Relaxed structures: SrMg

In SrMg, every Mg atom was replaced by Al, Ag or Ba. Each began in the structure of SrMg, and the atoms and the lattice relaxed within its symmetry.

SrMg (Pm-3m), relaxed in r2SCAN+D3(BJ)+SOC (our DFT code):
{"group": "Pm-3m", "cell": {"a": 4.163}, "sites": [["Mg", "1b", 0.5, 0.5, 0.5], ["Sr", "1a", 0, 0, 0]]}

SrMg (Pm-3m), relaxed in TM (VASP):
{"group": "Pm-3m", "cell": {"a": 4.139}, "sites": [["Mg", "1b", 0.5, 0.5, 0.5], ["Sr", "1a", 0, 0, 0]]}

SrAl (Pm-3m), unstable to distortion according to a learned potential, relaxed in r2SCAN (our DFT code):
{"group": "Pm-3m", "cell": {"a": 3.948}, "sites": [["Al", "1b", 0.5, 0.5, 0.5], ["Sr", "1a", 0, 0, 0]]}

SrAl (Pm-3m), unstable to distortion according to a learned potential, relaxed in PBEsol (our DFT code):
{"group": "Pm-3m", "cell": {"a": 3.884}, "sites": [["Al", "1b", 0.5, 0.5, 0.5], ["Sr", "1a", 0, 0, 0]]}

SrAl (Pm-3m), unstable to distortion according to a learned potential, relaxed in LDA (ABINIT):
{"group": "Pm-3m", "cell": {"a": 3.835}, "sites": [["Al", "1b", 0.5, 0.5, 0.5], ["Sr", "1a", 0, 0, 0]]}

SrAl (Pm-3m), unstable to distortion according to a learned potential, relaxed in r2SCAN+D3(BJ)+SOC (our DFT code):
{"group": "Pm-3m", "cell": {"a": 3.919}, "sites": [["Al", "1b", 0.5, 0.5, 0.5], ["Sr", "1a", 0, 0, 0]]}

SrAl (Pm-3m), unstable to distortion according to a learned potential, relaxed in TM (VASP):
{"group": "Pm-3m", "cell": {"a": 3.889}, "sites": [["Al", "1b", 0.5, 0.5, 0.5], ["Sr", "1a", 0, 0, 0]]}

SrAl (Pm-3m), unstable to distortion according to a learned potential, relaxed in HSE06 (our DFT code):
{"group": "Pm-3m", "cell": {"a": 3.939}, "sites": [["Al", "1b", 0.5, 0.5, 0.5], ["Sr", "1a", 0, 0, 0]]}

SrAg (Pm-3m), relaxed in r2SCAN (our DFT code):
{"group": "Pm-3m", "cell": {"a": 3.898}, "sites": [["Ag", "1b", 0.5, 0.5, 0.5], ["Sr", "1a", 0, 0, 0]]}

SrAg (Pm-3m), relaxed in PBEsol (our DFT code):
{"group": "Pm-3m", "cell": {"a": 3.84}, "sites": [["Ag", "1b", 0.5, 0.5, 0.5], ["Sr", "1a", 0, 0, 0]]}

SrAg (Pm-3m), relaxed in LDA (ABINIT):
{"group": "Pm-3m", "cell": {"a": 3.767}, "sites": [["Ag", "1b", 0.5, 0.5, 0.5], ["Sr", "1a", 0, 0, 0]]}

SrAg (Pm-3m), relaxed in r2SCAN+D3(BJ)+SOC (our DFT code):
{"group": "Pm-3m", "cell": {"a": 3.857}, "sites": [["Ag", "1b", 0.5, 0.5, 0.5], ["Sr", "1a", 0, 0, 0]]}

SrAg (Pm-3m), relaxed in TM (VASP):
{"group": "Pm-3m", "cell": {"a": 3.867}, "sites": [["Ag", "1b", 0.5, 0.5, 0.5], ["Sr", "1a", 0, 0, 0]]}

SrAg (Pm-3m), relaxed in HSE06 (our DFT code):
{"group": "Pm-3m", "cell": {"a": 3.953}, "sites": [["Ag", "1b", 0.5, 0.5, 0.5], ["Sr", "1a", 0, 0, 0]]}

SrBa (Pm-3m), relaxed in r2SCAN+D3(BJ)+SOC (our DFT code):
{"group": "Pm-3m", "cell": {"a": 4.912}, "sites": [["Ba", "1b", 0.5, 0.5, 0.5], ["Sr", "1a", 0, 0, 0]]}

SrBa (Pm-3m), relaxed in TM (VASP):
{"group": "Pm-3m", "cell": {"a": 4.865}, "sites": [["Ba", "1b", 0.5, 0.5, 0.5], ["Sr", "1a", 0, 0, 0]]}

SrAg (Pm-3m), held on the lattice of SrMg, relaxed in r2SCAN (our DFT code):
{"group": "Pm-3m", "cell": {"a": 4.197}, "sites": [["Ag", "1b", 0.5, 0.5, 0.5], ["Sr", "1a", 0, 0, 0]]}

SrAg (Pm-3m), held on the lattice of SrMg, relaxed in PBEsol (our DFT code):
{"group": "Pm-3m", "cell": {"a": 4.129}, "sites": [["Ag", "1b", 0.5, 0.5, 0.5], ["Sr", "1a", 0, 0, 0]]}

SrAg (Pm-3m), held on the lattice of SrMg, relaxed in LDA (ABINIT):
{"group": "Pm-3m", "cell": {"a": 4.06}, "sites": [["Ag", "1b", 0.5, 0.5, 0.5], ["Sr", "1a", 0, 0, 0]]}

SrAg (Pm-3m), held on the lattice of SrMg, relaxed in r2SCAN+D3(BJ)+SOC (our DFT code):
{"group": "Pm-3m", "cell": {"a": 4.163}, "sites": [["Ag", "1b", 0.5, 0.5, 0.5], ["Sr", "1a", 0, 0, 0]]}

SrAg (Pm-3m), held on the lattice of SrMg, relaxed in TM (VASP):
{"group": "Pm-3m", "cell": {"a": 4.139}, "sites": [["Ag", "1b", 0.5, 0.5, 0.5], ["Sr", "1a", 0, 0, 0]]}

SrAg (Pm-3m), held on the lattice of SrMg, relaxed in HSE06 (our DFT code):
{"group": "Pm-3m", "cell": {"a": 4.215}, "sites": [["Ag", "1b", 0.5, 0.5, 0.5], ["Sr", "1a", 0, 0, 0]]}
